Relaxed structures: Ni2GeSi

Biaxial strain was applied to Ni2GeSi in the (010) plane. Positive strain is tensile. Indices refer to the conventional cell of the ordered crystal (Pmn21). The atoms and the rest of the lattice relaxed, so that the only stress is the imposed one.

Ni2GeSi (Pmn21), -2% biaxial strain in the (010) plane, relaxed in PBE (GPAW):
{"group": "Pmn2_1", "cell": {"a": 3.335, "b": 5.448, "c": 5.617}, "sites": [["Ge", "2a", 0, 0.9374, 0.4168], ["Ni", "2a", 0, 0.2723, 0.6858], ["Ni", "2a", 0, 0.7429, 0.8135], ["Si", "2a", 0, 0.4325, 0.0838]]}

Ni2GeSi (Pmn21), -1% biaxial strain in the (010) plane, relaxed in PBE (GPAW):
{"group": "Pmn2_1", "cell": {"a": 3.369, "b": 5.378, "c": 5.675}, "sites": [["Ge", "2a", 0, 0.9363, 0.4163], ["Ni", "2a", 0, 0.2705, 0.6871], ["Ni", "2a", 0, 0.744, 0.812], ["Si", "2a", 0, 0.4337, 0.0846]]}

Ni2GeSi (Pmn21), +1% biaxial strain in the (010) plane, relaxed in PBE (GPAW):
{"group": "Pmn2_1", "cell": {"a": 3.437, "b": 5.276, "c": 5.789}, "sites": [["Ge", "2a", 0, 0.9364, 0.4154], ["Ni", "2a", 0, 0.2681, 0.6899], ["Ni", "2a", 0, 0.7449, 0.8089], ["Si", "2a", 0, 0.4362, 0.0858]]}

Ni2GeSi (Pmn21), +2% biaxial strain in the (010) plane, relaxed in PBE (GPAW):
{"group": "Pmn2_1", "cell": {"a": 3.471, "b": 5.229, "c": 5.847}, "sites": [["Ge", "2a", 0, 0.9368, 0.4149], ["Ni", "2a", 0, 0.2672, 0.6916], ["Ni", "2a", 0, 0.7452, 0.8072], ["Si", "2a", 0, 0.4376, 0.0863]]}

Ni2GeSi (Pmn21), +2% biaxial strain in the (010) plane, other dimensions held, relaxed in PBE (GPAW):
{"group": "Pmn2_1", "cell": {"a": 3.471, "b": 5.321, "c": 5.847}, "sites": [["Ge", "2a", 0, 0.9381, 0.4156], ["Ni", "2a", 0, 0.2674, 0.6914], ["Ni", "2a", 0, 0.7433, 0.8073], ["Si", "2a", 0, 0.4379, 0.0856]]}
